Relaxed structures: HgTe

Films of HgTe with (10-10) faces were cut to different thicknesses. Each has the bulk's composition, and bare surfaces. The in-plane lattice was held at the bulk's, and all atoms relaxed.

The (10-10) surface of HgTe (P3121), 5.5 Å film, relaxed in PBE (VASP):
8
Lattice="4.7489 0 0 0 10.4031 0 0 0 17.1045" pbc="T T F"
Te 4.263 5.724 6.049
Hg 1.885 4.469 7.078
Hg 1.923 0.03 7.28
Te 4.278 7.856 7.995
Te 1.903 2.547 9.109
Hg 4.297 10.373 9.825
Hg 4.26 5.934 10.027
Te 1.888 4.679 11.056

The (10-10) surface of HgTe (P3121), 9.6 Å film, relaxed in PBE (VASP):
14
Lattice="4.7489 0 0 0 10.4031 0 0 0 21.209" pbc="T T F"
Te 0.509 4.84 6.036
Hg 2.976 3.599 6.909
Hg 0.575 10.251 7.863
Te 3.456 8.336 8.29
Hg 0.513 6.191 8.641
Te 1.751 2.05 8.936
Hg 2.903 0 10.604
Te 2.232 5.202 10.604
Te 1.751 8.353 12.273
Hg 0.513 4.212 12.568
Te 3.456 2.067 12.919
Hg 0.575 0.153 13.346
Hg 2.976 6.804 14.3
Te 0.509 5.563 15.173

The (10-10) surface of HgTe (P3121), 13.7 Å film, relaxed in PBE (VASP):
20
Lattice="4.7489 0 0 0 10.4031 0 0 0 25.3135" pbc="T T F"
Te 4.174 5.617 5.937
Hg 1.718 4.154 6.302
Te 2.575 1.806 7.558
Hg 0.703 10.286 7.921
Te 3.511 8.585 8.695
Hg 4.441 5.723 8.814
Hg 1.748 2.714 10.161
Te 2.009 5.483 10.401
Hg 3.599 9.788 11.18
Te 4.493 1.888 11.981
Te 2.119 8.515 13.332
Hg 1.224 0.615 14.133
Te 4.383 4.92 14.913
Hg 4.122 7.69 15.152
Hg 2.066 4.68 16.5
Te 1.137 1.818 16.618
Hg 3.077 0.117 17.392
Te 0.2 8.597 17.755
Hg 4.092 6.249 19.011
Te 1.8 4.786 19.376
